Relaxed structures: LuSbO3

In LuSbO3, a fraction x of the Sb atoms was replaced by In. Every composition used one cell of 10 atoms with 2 of these sites, and the atoms and the lattice relaxed.

LuSbO3 (R-3), relaxed in PBEsol (VASP):
{"group": "R-3", "cell": {"a": 5.91, "c": 14.329}, "sites": [["Lu", "6c", 0, 0, 0.1367], ["O", "18f", 0.0453, 0.6055, 0.4107], ["Sb", "6c", 0, 0, 0.3515]]}

LuSbO3 (R-3), relaxed in PBE (CP2K):
{"group": "R-3", "cell": {"a": 5.984, "c": 14.895}, "sites": [["Lu", "6c", 0, 0, 0.1383], ["O", "18f", 0.0427, 0.609, 0.4138], ["Sb", "6c", 0, 0, 0.3476]]}

Lu2InSbO6 (R3), relaxed in PBE (CP2K):
{"group": "R3", "cell": {"a": 5.765, "c": 14.949}, "sites": [["In", "3a", 0, 0, 0.3559], ["Lu", "3a", 0, 0, 0.1433], ["Lu", "3a", 0, 0, 0.8581], ["O", "9b", 0.0406, 0.3674, 0.4167], ["O", "9b", 0.0656, 0.6965, 0.9167], ["Sb", "3a", 0, 0, 0.6424]]}

LuInO3 (R-3), relaxed in PBEsol (VASP):
{"group": "R-3", "cell": {"a": 5.577, "c": 14.663}, "sites": [["In", "6c", 0, 0, 0.356], ["Lu", "6c", 0, 0, 0.1413], ["O", "18f", 0.0052, 0.7069, 0.2501]]}
